Relaxed structures: HfTiSi2

In HfTiSi2, every Ti atom was replaced by Nb or Ta. Each began in the structure of HfTiSi2, and the atoms and the lattice relaxed within its symmetry.

HfTiSi2 (Pmmn), unstable to distortion according to a learned potential, relaxed in PBE (VASP):
{"group": "Pmmn", "origin": 2, "cell": {"a": 3.684, "b": 7.541, "c": 4.718}, "sites": [["Hf", "2b", 0.25, 0.75, 0.1846], ["Si", "4e", 0.25, 0.5106, 0.6972], ["Ti", "2a", 0.25, 0.25, 0.3119]]}

HfNbSi2 (Pmmn), unstable to distortion according to a learned potential, relaxed in PBE (VASP):
{"group": "Pmmn", "origin": 2, "cell": {"a": 3.687, "b": 7.547, "c": 4.845}, "sites": [["Hf", "2b", 0.25, 0.75, 0.2004], ["Nb", "2a", 0.25, 0.25, 0.291], ["Si", "4e", 0.25, 0.5043, 0.7042]]}

HfTaSi2 (Pmmn), unstable to distortion according to a learned potential, relaxed in PBE (VASP):
{"group": "Pmmn", "origin": 2, "cell": {"a": 3.703, "b": 7.503, "c": 4.855}, "sites": [["Hf", "2b", 0.25, 0.75, 0.1978], ["Si", "4e", 0.25, 0.5046, 0.7046], ["Ta", "2a", 0.25, 0.25, 0.2939]]}
